Relaxed structures: BaSi2

Shear strain was applied to BaSi2 between [0001] and [1-100]. The strain is the decrease of the right angle between them, in hundredths of a radian. Only the atoms relaxed in the strained cells.

BaSi2 (P-3m1), +1.8% shear strain between [0001] and [1-100], relaxed in r2SCAN (our DFT code):
{"group": "C2/m", "cell": {"a": 7.027, "b": 4.057, "c": 5.378, "beta": 91.03}, "sites": [["Ba", "2a", 0, 0, 0], ["Si", "4i", 0.1663, 0.5, 0.4358]]}

BaSi2 (P-3m1), +1.8% shear strain between [0001] and [1-100], relaxed in PBEsol (our DFT code):
{"group": "C2/m", "cell": {"a": 6.989, "b": 4.035, "c": 5.197, "beta": 91.03}, "sites": [["Ba", "2a", 0, 0, 0], ["Si", "4i", 0.1663, 0.5, 0.4417]]}

BaSi2 (P-3m1), +1.8% shear strain between [0001] and [1-100], relaxed in LDA (VASP):
{"group": "C2/m", "cell": {"a": 6.948, "b": 4.011, "c": 5.16, "beta": 91.03}, "sites": [["Ba", "2a", 0, 0, 0], ["Si", "4i", 0.1663, 0.5, 0.4413]]}

BaSi2 (P-3m1), +1.8% shear strain between [0001] and [1-100], relaxed in r2SCAN+SOC (VASP):
{"group": "C2/m", "cell": {"a": 7.021, "b": 4.053, "c": 5.377, "beta": 91.03}, "sites": [["Ba", "2a", 0, 0, 0], ["Si", "4i", 0.1663, 0.5, 0.4358]]}

BaSi2 (P-3m1), +1.8% shear strain between [0001] and [1-100], relaxed in HSE06 (our DFT code):
{"group": "C2/m", "cell": {"a": 7.01, "b": 4.047, "c": 5.365, "beta": 91.03}, "sites": [["Ba", "2a", 0, 0, 0], ["Si", "4i", 0.1663, 0.5, 0.4322]]}

BaSi2 (P-3m1), +3.6% shear strain between [0001] and [1-100], relaxed in r2SCAN (our DFT code):
{"group": "C2/m", "cell": {"a": 7.028, "b": 4.057, "c": 5.379, "beta": 92.06}, "sites": [["Ba", "2a", 0, 0, 0], ["Si", "4i", 0.1659, 0.5, 0.4361]]}

BaSi2 (P-3m1), +3.6% shear strain between [0001] and [1-100], relaxed in PBEsol (our DFT code):
{"group": "C2/m", "cell": {"a": 6.99, "b": 4.035, "c": 5.198, "beta": 92.06}, "sites": [["Ba", "2a", 0, 0, 0], ["Si", "4i", 0.1659, 0.5, 0.442]]}

BaSi2 (P-3m1), +3.6% shear strain between [0001] and [1-100], relaxed in LDA (VASP):
{"group": "C2/m", "cell": {"a": 6.949, "b": 4.011, "c": 5.161, "beta": 92.06}, "sites": [["Ba", "2a", 0, 0, 0], ["Si", "4i", 0.1659, 0.5, 0.4415]]}

BaSi2 (P-3m1), +3.6% shear strain between [0001] and [1-100], relaxed in r2SCAN+SOC (VASP):
{"group": "C2/m", "cell": {"a": 7.022, "b": 4.053, "c": 5.378, "beta": 92.06}, "sites": [["Ba", "2a", 0, 0, 0], ["Si", "4i", 0.1659, 0.5, 0.4361]]}

BaSi2 (P-3m1), +3.6% shear strain between [0001] and [1-100], relaxed in HSE06 (our DFT code):
{"group": "C2/m", "cell": {"a": 7.01, "b": 4.047, "c": 5.366, "beta": 92.06}, "sites": [["Ba", "2a", 0, 0, 0], ["Si", "4i", 0.1659, 0.5, 0.4323]]}

BaSi2 (P-3m1), +5.4% shear strain between [0001] and [1-100], relaxed in r2SCAN (our DFT code):
{"group": "C2/m", "cell": {"a": 7.03, "b": 4.057, "c": 5.38, "beta": 93.09}, "sites": [["Ba", "2a", 0, 0, 0], ["Si", "4i", 0.1655, 0.5, 0.4366]]}

BaSi2 (P-3m1), +5.4% shear strain between [0001] and [1-100], relaxed in PBEsol (our DFT code):
{"group": "C2/m", "cell": {"a": 6.991, "b": 4.035, "c": 5.199, "beta": 93.09}, "sites": [["Ba", "2a", 0, 0, 0], ["Si", "4i", 0.1655, 0.5, 0.4424]]}

BaSi2 (P-3m1), +5.4% shear strain between [0001] and [1-100], relaxed in LDA (VASP):
{"group": "C2/m", "cell": {"a": 6.95, "b": 4.011, "c": 5.162, "beta": 93.09}, "sites": [["Ba", "2a", 0, 0, 0], ["Si", "4i", 0.1655, 0.5, 0.4419]]}

BaSi2 (P-3m1), +5.4% shear strain between [0001] and [1-100], relaxed in GAM (VASP):
{"group": "C2/m", "cell": {"a": 6.976, "b": 4.026, "c": 5.236, "beta": 93.09}, "sites": [["Ba", "2a", 0, 0, 0], ["Si", "4i", 0.1666, 0.5, 0.4987]]}

BaSi2 (P-3m1), +5.4% shear strain between [0001] and [1-100], relaxed in r2SCAN+SOC (VASP):
{"group": "C2/m", "cell": {"a": 7.023, "b": 4.053, "c": 5.379, "beta": 93.09}, "sites": [["Ba", "2a", 0, 0, 0], ["Si", "4i", 0.1655, 0.5, 0.4366]]}

BaSi2 (P-3m1), +5.4% shear strain between [0001] and [1-100], relaxed in HSE06 (our DFT code):
{"group": "C2/m", "cell": {"a": 7.012, "b": 4.047, "c": 5.367, "beta": 93.09}, "sites": [["Ba", "2a", 0, 0, 0], ["Si", "4i", 0.1654, 0.5, 0.4325]]}
